Crystal record: NiPTe (P3m1)

This crystal was derived from NiSbTe (P3m1) by replacing Sb by P.

rVV10: plane-wave DFT (our DFT code), gave the structure
HSE06: hybrid DFT (our DFT code), at the rVV10 geometry
r2SCAN+rVV10: meta-GGA DFT (our DFT code), relaxed for itself
BEEF-vdW: plane-wave DFT (VASP), relaxed for itself

Computing times, on virtual CPUs of a shared AMD EPYC server
Method | k-points | One run
rVV10 (our DFT code) | 10×10×7 | 19 s on 1 CPU
BEEF-vdW (VASP) | 10×10×7 | not given
r2SCAN+rVV10 (our DFT code) | 10×10×7 | 16 s on 1 CPU
r2SCAN+SOC (VASP) | 10×10×7 | not given
HSE06 (our DFT code) | 8×8×6 | 38 s on 2 CPUs
RPA@r2SCAN (VASP) | n/a | not given
PBEsol+DMFT (w2dynamics) | 16×16×10 | not given
One run is the wall time to compute the 3-atom cell from scratch, at fixed geometry with those k-points, plus any analysis of its bands, orbitals and charges, which differs between methods. The RPA's time for a cell covers about twenty starts of its program, on the primitive cell and several k-meshes, which count as one run. DMFT's k-points and times are for primitive cells, which can have fewer atoms, and one run covers its bands and all the iterations of its loop.

rVV10: This metal's shear constants change too much with the k-mesh or smearing to give. The properties listed below are for a state with no moment on Ni. The formation energy's elemental references include orthorhombic P. The Fermi velocity is from interpolated bands, which at times puts it 10 to 20% too low. HSE06 tends to make a metal's bands too wide and its moments too large, so a GGA is often nearer to measurement. BEEF-vdW is a GGA with nonlocal correlation for dispersion forces, fitted with surface chemistry in mind. The density of states is a broadened average over interpolated bands, and can be 20% or more from the value at the Fermi level itself. The geometry comes from the rVV10 functional, which tends to make lattice constants too large, by up to about 3%.

data_NiPTe
_symmetry_space_group_name_H-M 'P3m1'
_symmetry_Int_Tables_number 156
_cell_length_a 3.715
_cell_length_b 3.715
_cell_length_c 4.874
_cell_angle_alpha 90
_cell_angle_beta 90
_cell_angle_gamma 120
loop_
_atom_site_label
_atom_site_fract_x
_atom_site_fract_y
_atom_site_fract_z
Ni1 0 0 0.0403
P1 0.3333 0.6667 0.2227
Te1 0.6667 0.3333 0.7441

Property | rVV10 | HSE06 | r2SCAN+rVV10 | BEEF-vdW
Formation energy (eV/atom) | −0.063 | n/a | −0.110 | −0.050
Volume per atom (Å³) | 19.42 | n/a | 18.12 | 19.28
Bulk modulus (GPa) | 57 | n/a | n/a | 44
Density of states at E_F (states/eV per atom) | 0.46 | 0.33 | 0.37 | 0.44
Mean Fermi velocity (10⁵ m/s) | 6.6 | 8.5 | 7.8 | 6.6

It has no band gap in rVV10, and the states at the Fermi level are mainly Te p, P p and Ni d. It has none in HSE06 either. Dynamical mean-field theory (PBEsol+DMFT in w2dynamics; U = 8.5 eV and J = 0.93 eV on Ni d; a static U of 2 eV on P p and 2 eV on Te p) describes the paramagnet at 600 K. Such results depend on U and J, and some true Mott insulators stay metals. The paramagnet is a Fermi liquid. It has a mass enhancement of 1.1 and no large unscreened d moment.

The RPA's numerical error is about 5 meV per atom in a crystal with a clear gap and 15 in one without, or at times three times that, so it doesn't resolve smaller differences. Its formation energies count from magnetic elements whose own energies can be 0.1 to 0.2 eV per atom off. In RPA@r2SCAN (VASP), at the rVV10 geometry and so with some strain energy, this crystal's formation energy from the elements is −0.047 eV/atom.